Crystal record: Fe2Co5Cu3 (P3m1)

Fe2Co5Cu3 was modelled from Fe2Co5Pd3 (P3m1; itself made from Co by substitution) by replacing Pd by Cu.

How was it computed?
We optimised the atoms and lattice with plane-wave PBEsol in VASP, keeping the symmetry. For comparison we relaxed it with the machine-learned potential SevenNet-0.

Computing times, on virtual CPUs of a shared server
Method | k-points | One run
PBEsol (VASP) | 15×15×2 | 4.3 min on 8 CPUs
SevenNet-0 | n/a | under 1 s on 1 CPU
One run is the wall time to compute the 10-atom cell from scratch, at fixed geometry with those k-points, plus any analysis of its bands, orbitals and charges, which differs between methods.

The density of states is a broadened average over interpolated bands, and can be 20% or more from the value at the Fermi level itself. The spins were started parallel, and another order may lie lower.

Where are the atoms?
The crystal is trigonal, P3m1 (No. 156), with a = 2.466 Å, c = 20.440 Å. Its sites are Fe 1b (1/3, 2/3, 0.1515), 1a (0, 0, 0.4488); Co 1a (0, 0, 0.0545), 1a (0, 0, 0.2520), 1b (1/3, 2/3, 0.3480), 1b (1/3, 2/3, 0.5505), 1a (0, 0, 0.6450); Cu 1b (1/3, 2/3, 0.7471), 1a (0, 0, 0.8499), 1b (1/3, 2/3, 0.9527).

What does the calculation predict?
Property | Method and value
Formation energy (eV/atom) | PBEsol gives 0.069, SevenNet-0 gives 0.066
Spin moment per atom (μB) | PBEsol gives 1.21
Volume per atom (Å³) | PBEsol gives 10.77, SevenNet-0 gives 11.27
Bulk modulus (GPa) | SevenNet-0 gives 116
Density of states at E_F (states/eV per atom) | PBEsol gives 0.93

It has no band gap in PBEsol, and the states at the Fermi level are mainly Co d and Fe d. The force field EAM disagrees on the bulk modulus, giving 153 GPa.

What is known of its stability?
At 0 K, SevenNet-0 finds no imaginary vibration at the zone centre. In PBEsol it is unstable against its elements.